Relaxed structures: HfC

A uniaxial stress strained HfC along [001]. Positive strain is tensile. The atoms and the rest of the lattice relaxed, so that the only stress is the imposed one.

HfC (F-43m), -1.5% uniaxial strain along [001], relaxed in PBEsol (Quantum ESPRESSO):
{"group": "I-4m2", "cell": {"a": 3.572, "c": 4.94}, "sites": [["C", "2a", 0, 0, 0], ["Hf", "2d", 0, 0.5, 0.75]]}

HfC (F-43m), +1.5% uniaxial strain along [001], relaxed in PBEsol (Quantum ESPRESSO):
{"group": "I-4m2", "cell": {"a": 3.521, "c": 5.09}, "sites": [["C", "2a", 0, 0, 0], ["Hf", "2d", 0, 0.5, 0.75]]}

HfC (F-43m), +3% uniaxial strain along [001], relaxed in PBEsol (Quantum ESPRESSO):
{"group": "I-4m2", "cell": {"a": 3.497, "c": 5.165}, "sites": [["C", "2a", 0, 0, 0], ["Hf", "2d", 0, 0.5, 0.75]]}

HfC (F-43m), +3% uniaxial strain along [001], other dimensions held, relaxed in PBEsol (Quantum ESPRESSO):
{"group": "I-4m2", "cell": {"a": 3.546, "c": 5.165}, "sites": [["C", "2a", 0, 0, 0], ["Hf", "2d", 0, 0.5, 0.75]]}
